Relaxed structures: PdAu2Zn5

Hydrostatic pressure was applied to PdAu2Zn5. The atoms and the lattice relaxed at each pressure.

PdAu2Zn5 (I4/mmm), relaxed in PBEsol (GPAW):
{"group": "I4/mmm", "cell": {"a": 4.189, "c": 13.318}, "sites": [["Au", "4e", 0, 0, 0.2448], ["Pd", "2a", 0, 0, 0], ["Zn", "2b", 0, 0, 0.5], ["Zn", "8g", 0, 0.5, 0.1197]]}

PdAu2Zn5 (I4/mmm), at 8 GPa, relaxed in r2SCAN (VASP):
{"group": "I4/mmm", "cell": {"a": 4.143, "c": 13.133}, "sites": [["Au", "4e", 0, 0, 0.2463], ["Pd", "2a", 0, 0, 0], ["Zn", "2b", 0, 0, 0.5], ["Zn", "8g", 0, 0.5, 0.1195]]}

PdAu2Zn5 (I4/mmm), at 8 GPa, relaxed in PBEsol (GPAW):
{"group": "I4/mmm", "cell": {"a": 4.123, "c": 13.073}, "sites": [["Au", "4e", 0, 0, 0.2461], ["Pd", "2a", 0, 0, 0], ["Zn", "2b", 0, 0, 0.5], ["Zn", "8g", 0, 0.5, 0.1192]]}

PdAu2Zn5 (I4/mmm), at 12 GPa, relaxed in r2SCAN (VASP):
{"group": "I4/mmm", "cell": {"a": 4.127, "c": 12.951}, "sites": [["Au", "4e", 0, 0, 0.2469], ["Pd", "2a", 0, 0, 0], ["Zn", "2b", 0, 0, 0.5], ["Zn", "8g", 0, 0.5, 0.1191]]}

PdAu2Zn5 (I4/mmm), at 12 GPa, relaxed in PBEsol (GPAW):
{"group": "I4/mmm", "cell": {"a": 4.096, "c": 12.966}, "sites": [["Au", "4e", 0, 0, 0.2464], ["Pd", "2a", 0, 0, 0], ["Zn", "2b", 0, 0, 0.5], ["Zn", "8g", 0, 0.5, 0.119]]}
